Relaxed structures: BaNiO3

In BaNiO3, one Ni atom in 6 was replaced by Al, Fe or Rh. All runs used one cell of 30 atoms, in which the atoms and the lattice relaxed.

BaNiO3 (P63/mmc), relaxed in HSE12s:
{"group": "P6_3/mmc", "cell": {"a": 5.627, "c": 4.738}, "sites": [["Ba", "2c", "1/3", "2/3", 0.25], ["Ni", "2a", 0, 0, 0], ["O", "6h", 0.1443, 0.2886, 0.75]]}

Al substituting for Ni in BaNiO3 (P63/mmc), 1 in 6, spin-polarized, relaxed in r2SCAN:
{"group": "R-3", "cell": {"a": 9.792, "c": 14.356}, "sites": [["Al", "3a", 0, 0, 0], ["Ba", "18f", 0.0003, 0.6648, 0.4196], ["Ni", "3b", 0, 0, 0.5], ["Ni", "6c", 0, 0, 0.1667], ["Ni", "6c", 0, 0, 0.3338], ["O", "18f", 0.0001, 0.148, 0.0859], ["O", "18f", 0.0001, 0.8539, 0.5828], ["O", "18f", 0.0002, 0.8539, 0.2518]]}

Al substituting for Ni in BaNiO3 (P63/mmc), 1 in 6, spin-polarized, relaxed in PBEsol:
{"group": "R-3", "cell": {"a": 9.679, "c": 14.358}, "sites": [["Al", "3a", 0, 0, 0], ["Ba", "18f", 0, 0.3358, 0.5796], ["Ni", "3b", 0, 0, 0.5], ["Ni", "6c", 0, 0, 0.1668], ["Ni", "6c", 0, 0, 0.3339], ["O", "18f", 0, 0.1502, 0.0863], ["O", "18f", 0.0002, 0.8524, 0.5827], ["O", "18f", 0.0003, 0.8523, 0.2519]]}

Al substituting for Ni in BaNiO3 (P63/mmc), 1 in 6, spin-polarized, relaxed in r2SCAN+rVV10:
{"group": "R-3", "cell": {"a": 9.731, "c": 14.297}, "sites": [["Al", "3a", 0, 0, 0], ["Ba", "18f", 0.0001, 0.6648, 0.4193], ["Ni", "3b", 0, 0, 0.5], ["Ni", "6c", 0, 0, 0.1667], ["Ni", "6c", 0, 0, 0.3338], ["O", "18f", 0.0001, 0.1489, 0.0859], ["O", "18f", 0.0001, 0.853, 0.5828], ["O", "18f", 0.0002, 0.8529, 0.2518]]}

Al substituting for Ni in BaNiO3 (P63/mmc), 1 in 6, spin-polarized, relaxed in HSE06:
{"group": "R-3", "cell": {"a": 9.819, "c": 14.346}, "sites": [["Al", "3a", 0, 0, 0], ["Ba", "18f", 0.0018, 0.3387, 0.9138], ["Ni", "3b", 0, 0, 0.5], ["Ni", "6c", 0, 0, 0.1673], ["Ni", "6c", 0, 0, 0.3339], ["O", "18f", 0.0003, 0.1448, 0.749], ["O", "18f", 0.0003, 0.1456, 0.0853], ["O", "18f", 0.0004, 0.8554, 0.583]]}

Al substituting for Ni in BaNiO3 (P63/mmc), 1 in 6, spin-polarized, relaxed in HSE12s:
{"group": "R-3", "cell": {"a": 9.786, "c": 14.245}, "sites": [["Al", "3a", 0, 0, 0], ["Ba", "18f", 0.0016, 0.3386, 0.9141], ["Ni", "3b", 0, 0, 0.5], ["Ni", "6c", 0, 0, 0.1675], ["Ni", "6c", 0, 0, 0.3339], ["O", "18f", 0.0003, 0.144, 0.7489], ["O", "18f", 0.0003, 0.1449, 0.0856], ["O", "18f", 0.0004, 0.8563, 0.5829]]}

Fe substituting for Ni in BaNiO3 (P63/mmc), 1 in 6, spin-polarized, relaxed in r2SCAN:
{"group": "R-3", "cell": {"a": 9.793, "c": 14.33}, "sites": [["Ba", "18f", 0.0004, 0.3346, 0.9159], ["Fe", "3a", 0, 0, 0], ["Ni", "3b", 0, 0, 0.5], ["Ni", "6c", 0, 0, 0.1666], ["Ni", "6c", 0, 0, 0.3333], ["O", "18f", 0, 0.1469, 0.75], ["O", "18f", 0.0001, 0.8534, 0.5833], ["O", "18f", 0.0001, 0.1477, 0.0826]]}

Fe substituting for Ni in BaNiO3 (P63/mmc), 1 in 6, spin-polarized, relaxed in PBEsol:
{"group": "R-3", "cell": {"a": 9.683, "c": 14.298}, "sites": [["Ba", "18f", 0.0005, 0.3345, 0.9155], ["Fe", "3a", 0, 0, 0], ["Ni", "3b", 0, 0, 0.5], ["Ni", "6c", 0, 0, 0.1658], ["Ni", "6c", 0, 0, 0.3329], ["O", "18f", 0, 0.8517, 0.5835], ["O", "18f", 0, 0.1485, 0.7507], ["O", "18f", 0.0002, 0.1498, 0.0822]]}

Fe substituting for Ni in BaNiO3 (P63/mmc), 1 in 6, spin-polarized, relaxed in r2SCAN+rVV10:
{"group": "R-3", "cell": {"a": 9.734, "c": 14.267}, "sites": [["Ba", "18f", 0.0004, 0.3345, 0.9158], ["Fe", "3a", 0, 0, 0], ["Ni", "3b", 0, 0, 0.5], ["Ni", "6c", 0, 0, 0.1665], ["Ni", "6c", 0, 0, 0.3332], ["O", "18f", 0.0001, 0.8524, 0.5834], ["O", "18f", 0.0001, 0.1479, 0.7501], ["O", "18f", 0.0002, 0.1488, 0.0826]]}

Rh substituting for Ni in BaNiO3 (P63/mmc), 1 in 6, spin-polarized, relaxed in r2SCAN:
{"group": "R-3", "cell": {"a": 9.812, "c": 14.507}, "sites": [["Ba", "18f", 0.0003, 0.3355, 0.9144], ["Ni", "3b", 0, 0, 0.5], ["Ni", "6c", 0, 0, 0.1709], ["Ni", "6c", 0, 0, 0.3354], ["O", "18f", 0, 0.8536, 0.5823], ["O", "18f", 0, 0.146, 0.7472], ["O", "18f", 0.0001, 0.1525, 0.0905], ["Rh", "3a", 0, 0, 0]]}

Rh substituting for Ni in BaNiO3 (P63/mmc), 1 in 6, spin-polarized, relaxed in r2SCAN+rVV10:
{"group": "R-3", "cell": {"a": 9.75, "c": 14.443}, "sites": [["Ba", "18f", 0.0002, 0.3352, 0.9148], ["Ni", "3b", 0, 0, 0.5], ["Ni", "6c", 0, 0, 0.1708], ["Ni", "6c", 0, 0, 0.3354], ["O", "18f", 0, 0.1474, 0.4176], ["O", "18f", 0.0001, 0.147, 0.7472], ["O", "18f", 0.0001, 0.1536, 0.0905], ["Rh", "3a", 0, 0, 0]]}

Rh substituting for Ni in BaNiO3 (P63/mmc), 1 in 6, spin-polarized, relaxed in HSE06:
{"group": "R-3", "cell": {"a": 9.802, "c": 14.519}, "sites": [["Ba", "18f", 0.0006, 0.3362, 0.9135], ["Ni", "3b", 0, 0, 0.5], ["Ni", "6c", 0, 0, 0.1716], ["Ni", "6c", 0, 0, 0.3358], ["O", "18f", 0.0001, 0.8552, 0.5821], ["O", "18f", 0.0001, 0.1445, 0.7467], ["O", "18f", 0.0002, 0.1502, 0.0909], ["Rh", "3a", 0, 0, 0]]}
